Computed properties of BaSrRuH6 (F-43m)

The starting structure is that of Sr2RuH6 (Fm-3m), with half of the Sr replaced by Ba in one ordered arrangement.

We optimised the atoms and lattice with plane-wave PBE in Quantum ESPRESSO, keeping the symmetry. We then ran G0W0@PBE (VASP) on the result. For comparison we relaxed it with PBE+SOC (VASP).

Computing times, on virtual CPUs of a shared server
Method | k-points | One run
PBE (Quantum ESPRESSO) | 6×6×6 | not given
PBE+SOC (VASP) | 6×6×6 | not given
GLLB-SC (GPAW) | 6×6×6 | 44 s on 2 CPUs
HSE06@PBE (GPAW) | 4×4×4 | 1.8 min on 2 CPUs
G0W0@PBE (VASP) | 3×3×3 | not given
One run is the wall time to compute the 9-atom cell from scratch, at fixed geometry with those k-points, plus any analysis of its bands, orbitals and charges, which differs between methods.

The G0W0@PBE k-mesh misses a band edge, which was reached by a step of 0.45 eV along the PBE bands.

data_BaSrRuH6
_symmetry_space_group_name_H-M 'F-43m'
_symmetry_Int_Tables_number 216
_cell_length_a 7.865
_cell_length_b 7.865
_cell_length_c 7.865
_cell_angle_alpha 90
_cell_angle_beta 90
_cell_angle_gamma 90
loop_
_atom_site_label
_atom_site_fract_x
_atom_site_fract_y
_atom_site_fract_z
H1 0 0 0.2199
Sr1 0.25 0.25 0.75
Ru1 0 0 0
Ba1 0.25 0.25 0.25

At 0 K, PBE finds no imaginary vibration at the zone centre.

Property | PBE | G0W0@PBE | PBE+SOC
Band gap (eV) | 1.99 | 3.20 | 1.94
Formation energy (eV/atom) | −0.565 | n/a | −0.555
Volume per atom (Å³) | 13.51 | n/a | 13.46
Mean static permittivity | 12.1 | n/a | n/a
Bulk modulus (GPa) | 45 | n/a | n/a
Harmonic-mean electron mass (m_e) | 0.890 | n/a | 0.888

In PBE the gap is indirect; the valence edge is mainly Ru d. Local-orbital PBEsol in the program SIESTA disagrees on the formation energy, giving −0.733 eV/atom. GLLB-SC in the program GPAW disagrees on the band gap, giving 4.06 eV.